Relaxed structures: Ga3AlN2P2

In Ga3AlN2P2, one N atom in 8 (next to 1 Al and 3 Ga) was replaced by C, O or Ge. All runs used one cell of 32 atoms, in which the atoms and the lattice relaxed.

C substituting for N (next to 1 Al and 3 Ga) in Ga3AlN2P2 (P3m1), 1 in 8, relaxed in PBEsol (VASP):
{"group": "P3m1", "cell": {"a": 6.948, "c": 11.803}, "sites": [["Al", "1a", 0, 0, 0.0214], ["Al", "3d", 0.0015, 0.5007, 0.0259], ["C", "1a", 0, 0, 0.1864], ["Ga", "1a", 0, 0, 0.52], ["Ga", "1c", "2/3", "1/3", 0.231], ["Ga", "1c", "2/3", "1/3", 0.7358], ["Ga", "3d", 0.1629, 0.3258, 0.2312], ["Ga", "3d", 0.1669, 0.3337, 0.7336], ["Ga", "3d", 0.5002, 0.0004, 0.5221], ["N", "1a", 0, 0, 0.6859], ["N", "3d", 0.0011, 0.5005, 0.1854], ["N", "3d", 0.5008, 0.0017, 0.6869], ["P", "1c", "2/3", "1/3", 0.4326], ["P", "1c", "2/3", "1/3", 0.9355], ["P", "3d", 0.1677, 0.3353, 0.9316], ["P", "3d", 0.1679, 0.3359, 0.4338]]}

O substituting for N (next to 1 Al and 3 Ga) in Ga3AlN2P2 (P3m1), 1 in 8, relaxed in PBEsol (VASP):
{"group": "P3m1", "cell": {"a": 7.083, "c": 11.562}, "sites": [["Al", "1a", 0, 0, 0.0237], ["Al", "3d", 0.0002, 0.5001, 0.021], ["Ga", "1a", 0, 0, 0.5179], ["Ga", "1c", "2/3", "1/3", 0.2334], ["Ga", "1c", "2/3", "1/3", 0.7336], ["Ga", "3d", 0.1665, 0.3329, 0.7336], ["Ga", "3d", 0.1764, 0.3528, 0.2332], ["Ga", "3d", 0.5, 0, 0.5184], ["N", "1a", 0, 0, 0.6863], ["N", "3d", 0.0021, 0.5011, 0.1848], ["N", "3d", 0.5, 0, 0.6872], ["O", "1a", 0, 0, 0.1825], ["P", "1c", "2/3", "1/3", 0.4353], ["P", "1c", "2/3", "1/3", 0.937], ["P", "3d", 0.1659, 0.3318, 0.9373], ["P", "3d", 0.1665, 0.333, 0.4347]]}

Ge substituting for N (next to 1 Al and 3 Ga) in Ga3AlN2P2 (P3m1), 1 in 8, relaxed in PBEsol (VASP):
{"group": "P3m1", "cell": {"a": 7.085, "c": 11.879}, "sites": [["Al", "1a", 0, 0, 0.9843], ["Al", "3d", 0.0021, 0.5011, 0.0269], ["Ga", "1a", 0, 0, 0.518], ["Ga", "1c", "2/3", "1/3", 0.2331], ["Ga", "1c", "2/3", "1/3", 0.7384], ["Ga", "3d", 0.1684, 0.3368, 0.7304], ["Ga", "3d", 0.1816, 0.3632, 0.2398], ["Ga", "3d", 0.5023, 0.0045, 0.524], ["Ge", "1a", 0, 0, 0.1823], ["N", "1a", 0, 0, 0.6844], ["N", "3d", 0.0078, 0.5039, 0.1866], ["N", "3d", 0.5034, 0.0068, 0.6872], ["P", "1c", "2/3", "1/3", 0.4334], ["P", "1c", "2/3", "1/3", 0.9418], ["P", "3d", 0.1705, 0.3411, 0.44], ["P", "3d", 0.1753, 0.3507, 0.9264]]}
